Relaxed structures: Y2BiO2

A uniaxial stress strained Y2BiO2 along [100]. Positive strain is tensile. The atoms and the rest of the lattice relaxed, so that the only stress is the imposed one.

Y2BiO2 (I4/mmm), relaxed in mBEEF (VASP):
{"group": "I4/mmm", "cell": {"a": 3.868, "c": 13.566}, "sites": [["Bi", "2a", 0, 0, 0], ["O", "4d", 0, 0.5, 0.25], ["Y", "4e", 0, 0, 0.3309]]}

Y2BiO2 (I4/mmm), +1.5% uniaxial strain along [100], relaxed in r2SCAN (our DFT code) (doubtful: the k-mesh, or the interpolation on it, may be too coarse):
{"group": "Immm", "cell": {"a": 3.831, "b": 3.927, "c": 13.469}, "sites": [["Bi", "2a", 0, 0, 0], ["O", "4j", 0, 0.5, 0.2514], ["Y", "4i", 0, 0, 0.3313]]}

Y2BiO2 (I4/mmm), +1.5% uniaxial strain along [100], relaxed in PBEsol (our DFT code):
{"group": "Immm", "cell": {"a": 3.802, "b": 3.894, "c": 13.323}, "sites": [["Bi", "2a", 0, 0, 0], ["O", "4j", 0, 0.5, 0.2515], ["Y", "4i", 0, 0, 0.3318]]}

Y2BiO2 (I4/mmm), +1.5% uniaxial strain along [100], relaxed in r2SCAN+SOC (our DFT code):
{"group": "Immm", "cell": {"a": 3.84, "b": 3.937, "c": 13.36}, "sites": [["Bi", "2a", 0, 0, 0], ["O", "4j", 0, 0.5, 0.2514], ["Y", "4i", 0, 0, 0.3316]]}

Y2BiO2 (I4/mmm), +1.5% uniaxial strain along [100], relaxed in mBEEF (VASP):
{"group": "Immm", "cell": {"a": 3.831, "b": 3.926, "c": 13.546}, "sites": [["Bi", "2a", 0, 0, 0], ["O", "4j", 0, 0.5, 0.2513], ["Y", "4i", 0, 0, 0.3307]]}

Y2BiO2 (I4/mmm), +1.5% uniaxial strain along [100], relaxed in HSE06 (our DFT code):
{"group": "Immm", "cell": {"a": 3.83, "b": 3.918, "c": 13.48}, "sites": [["Bi", "2a", 0, 0, 0], ["O", "4j", 0, 0.5, 0.2514], ["Y", "4i", 0, 0, 0.3305]]}

Y2BiO2 (I4/mmm), +1.5% uniaxial strain along [100], relaxed in HISS (our DFT code):
{"group": "Immm", "cell": {"a": 3.828, "b": 3.916, "c": 13.464}, "sites": [["Bi", "2a", 0, 0, 0], ["O", "4j", 0, 0.5, 0.2514], ["Y", "4i", 0, 0, 0.3305]]}

Y2BiO2 (I4/mmm), +3% uniaxial strain along [100], relaxed in r2SCAN (our DFT code) (doubtful: the k-mesh, or the interpolation on it, may be too coarse):
{"group": "Immm", "cell": {"a": 3.803, "b": 3.985, "c": 13.438}, "sites": [["Bi", "2a", 0, 0, 0], ["O", "4j", 0, 0.5, 0.2526], ["Y", "4i", 0, 0, 0.331]]}

Y2BiO2 (I4/mmm), +3% uniaxial strain along [100], relaxed in PBEsol (our DFT code):
{"group": "Immm", "cell": {"a": 3.775, "b": 3.952, "c": 13.291}, "sites": [["Bi", "2a", 0, 0, 0], ["O", "4j", 0, 0.5, 0.2528], ["Y", "4i", 0, 0, 0.3315]]}

Y2BiO2 (I4/mmm), +3% uniaxial strain along [100], relaxed in r2SCAN+SOC (our DFT code):
{"group": "Immm", "cell": {"a": 3.812, "b": 3.995, "c": 13.33}, "sites": [["Bi", "2a", 0, 0, 0], ["O", "4j", 0, 0.5, 0.2526], ["Y", "4i", 0, 0, 0.3313]]}

Y2BiO2 (I4/mmm), +3% uniaxial strain along [100], relaxed in mBEEF (VASP):
{"group": "Immm", "cell": {"a": 3.805, "b": 3.984, "c": 13.514}, "sites": [["Bi", "2a", 0, 0, 0], ["O", "4j", 0, 0.5, 0.2523], ["Y", "4i", 0, 0, 0.3304]]}

Y2BiO2 (I4/mmm), +3% uniaxial strain along [100], relaxed in HSE06 (our DFT code):
{"group": "Immm", "cell": {"a": 3.805, "b": 3.976, "c": 13.446}, "sites": [["Bi", "2a", 0, 0, 0], ["O", "4j", 0, 0.5, 0.2526], ["Y", "4i", 0, 0, 0.3302]]}

Y2BiO2 (I4/mmm), +3% uniaxial strain along [100], relaxed in HISS (our DFT code):
{"group": "Immm", "cell": {"a": 3.803, "b": 3.974, "c": 13.431}, "sites": [["Bi", "2a", 0, 0, 0], ["O", "4j", 0, 0.5, 0.2526], ["Y", "4i", 0, 0, 0.3302]]}

Y2BiO2 (I4/mmm), +4.5% uniaxial strain along [100], relaxed in r2SCAN (our DFT code) (doubtful: the k-mesh, or the interpolation on it, may be too coarse):
{"group": "Immm", "cell": {"a": 3.77, "b": 4.043, "c": 13.413}, "sites": [["Bi", "2a", 0, 0, 0], ["O", "4j", 0, 0.5, 0.2538], ["Y", "4i", 0, 0, 0.3308]]}

Y2BiO2 (I4/mmm), +4.5% uniaxial strain along [100], relaxed in PBEsol (our DFT code):
{"group": "Immm", "cell": {"a": 3.746, "b": 4.01, "c": 13.26}, "sites": [["Bi", "2a", 0, 0, 0], ["O", "4j", 0, 0.5, 0.2541], ["Y", "4i", 0, 0, 0.3313]]}

Y2BiO2 (I4/mmm), +4.5% uniaxial strain along [100], relaxed in r2SCAN+SOC (our DFT code):
{"group": "Immm", "cell": {"a": 3.793, "b": 4.053, "c": 13.289}, "sites": [["Bi", "2a", 0, 0, 0], ["O", "4j", 0, 0.5, 0.2535], ["Y", "4i", 0, 0, 0.331]]}

Y2BiO2 (I4/mmm), +4.5% uniaxial strain along [100], relaxed in mBEEF (VASP):
{"group": "Immm", "cell": {"a": 3.774, "b": 4.042, "c": 13.487}, "sites": [["Bi", "2a", 0, 0, 0], ["O", "4j", 0, 0.5, 0.2534], ["Y", "4i", 0, 0, 0.3302]]}

Y2BiO2 (I4/mmm), +4.5% uniaxial strain along [100], relaxed in HSE06 (our DFT code):
{"group": "Immm", "cell": {"a": 3.781, "b": 4.034, "c": 13.41}, "sites": [["Bi", "2a", 0, 0, 0], ["O", "4j", 0, 0.5, 0.2538], ["Y", "4i", 0, 0, 0.33]]}

Y2BiO2 (I4/mmm), +4.5% uniaxial strain along [100], relaxed in HISS (our DFT code):
{"group": "Immm", "cell": {"a": 3.779, "b": 4.032, "c": 13.395}, "sites": [["Bi", "2a", 0, 0, 0], ["O", "4j", 0, 0.5, 0.2538], ["Y", "4i", 0, 0, 0.3299]]}

Y2BiO2 (I4/mmm), +4.5% uniaxial strain along [100], other dimensions held, relaxed in r2SCAN (our DFT code):
{"group": "Immm", "cell": {"a": 3.869, "b": 4.043, "c": 13.489}, "sites": [["Bi", "2a", 0, 0, 0], ["O", "4j", 0, 0.5, 0.2522], ["Y", "4i", 0, 0, 0.3291]]}

Y2BiO2 (I4/mmm), +4.5% uniaxial strain along [100], other dimensions held, relaxed in PBEsol (our DFT code):
{"group": "Immm", "cell": {"a": 3.837, "b": 4.01, "c": 13.348}, "sites": [["Bi", "2a", 0, 0, 0], ["O", "4j", 0, 0.5, 0.2524], ["Y", "4i", 0, 0, 0.3296]]}

Y2BiO2 (I4/mmm), +4.5% uniaxial strain along [100], other dimensions held, relaxed in r2SCAN+SOC (our DFT code):
{"group": "Immm", "cell": {"a": 3.878, "b": 4.053, "c": 13.38}, "sites": [["Bi", "2a", 0, 0, 0], ["O", "4j", 0, 0.5, 0.2521], ["Y", "4i", 0, 0, 0.3294]]}

Y2BiO2 (I4/mmm), +4.5% uniaxial strain along [100], other dimensions held, relaxed in mBEEF (VASP):
{"group": "Immm", "cell": {"a": 3.868, "b": 4.042, "c": 13.567}, "sites": [["Bi", "2a", 0, 0, 0], ["O", "4j", 0, 0.5, 0.2519], ["Y", "4i", 0, 0, 0.3286]]}

Y2BiO2 (I4/mmm), +4.5% uniaxial strain along [100], other dimensions held, relaxed in HSE06 (our DFT code):
{"group": "Immm", "cell": {"a": 3.861, "b": 4.034, "c": 13.507}, "sites": [["Bi", "2a", 0, 0, 0], ["O", "4j", 0, 0.5, 0.2523], ["Y", "4i", 0, 0, 0.3285]]}

Y2BiO2 (I4/mmm), +4.5% uniaxial strain along [100], other dimensions held, relaxed in HISS (our DFT code):
{"group": "Immm", "cell": {"a": 3.858, "b": 4.032, "c": 13.491}, "sites": [["Bi", "2a", 0, 0, 0], ["O", "4j", 0, 0.5, 0.2524], ["Y", "4i", 0, 0, 0.3284]]}
